ErCoZn (Imma)

This crystal was built from ScCoZn (Imma) by replacing Sc by Er.

How was it computed?
We optimised the atoms and lattice with plane-wave PBEsol in our DFT code, keeping the symmetry. We then ran MGGAC (VASP) on the result. For comparison we relaxed it with the machine-learned potential PET-OMat-S and r2SCAN (our DFT code).

Computing times, on virtual CPUs of a shared AMD EPYC server
Method | k-points | One run
PBEsol (our DFT code) | 9×9×9 | 94 s on 4 CPUs
MGGAC (VASP) | 9×9×9 | not given
r2SCAN (our DFT code) | 9×9×9 | 1.8 min on 4 CPUs
PET-OMat-S | n/a | under 1 s on 1 CPU
PBEsol+DMFT (w2dynamics) | 8×8×8 | not given
One run is the wall time to compute the 6-atom cell from scratch, at fixed geometry with those k-points, plus any analysis of its bands, orbitals and charges, which differs between methods. DMFT's k-points and times are for primitive cells, which can have fewer atoms, and one run covers its bands and all the iterations of its loop.

PBEsol: Without U the 4f levels lie too near the Fermi level. MGGAC: Without U the 4f levels lie too near the Fermi level. r2SCAN: Without U the 4f levels lie too near the Fermi level. MGGAC is a meta-GGA whose exchange comes from a model hole and depends on the kinetic energy density alone. The density of states is a broadened average over interpolated bands, and can be 20% or more from the value at the Fermi level itself. The spins were started parallel, and another order may lie lower.

What does the calculation predict?
Property | Method and value
Formation energy (eV/atom) | PBEsol gives −0.244, PET-OMat-S gives −0.257
Spin moment per atom (μB) | PBEsol gives 0.96, MGGAC gives 1.37, r2SCAN gives 1.41
Volume per atom (Å³) | PBEsol gives 15.73, PET-OMat-S gives 16.51
Bulk modulus (GPa) | PET-OMat-S gives 101
Density of states at E_F (states/eV per atom) | PBEsol gives 2.68, MGGAC gives 0.77, r2SCAN gives 1.26

It has no band gap in PBEsol, and the states at the Fermi level are mainly Er f. Dynamical mean-field theory (PBEsol+DMFT in w2dynamics; U = 7.3 eV and J = 0.88 eV on Co d; no 4f states) describes the paramagnet at 600 K. Such results depend on U and J. The paramagnet is a Fermi liquid. It has a mass enhancement of 1.3 and no large unscreened d moment.

What is known of its stability?
At 0 K, PET-OMat-S finds no imaginary vibration in a supercell of 48 atoms.

Where are the atoms?
data_ErCoZn
_symmetry_space_group_name_H-M 'Imma'
_symmetry_Int_Tables_number 74
_cell_length_a 5.21
_cell_length_b 5.216
_cell_length_c 6.943
_cell_angle_alpha 90
_cell_angle_beta 90
_cell_angle_gamma 90
loop_
_atom_site_label
_atom_site_fract_x
_atom_site_fract_y
_atom_site_fract_z
Er1 0 0.25 0.6378
Co1 0 0 0
Zn1 0.25 0.25 0.25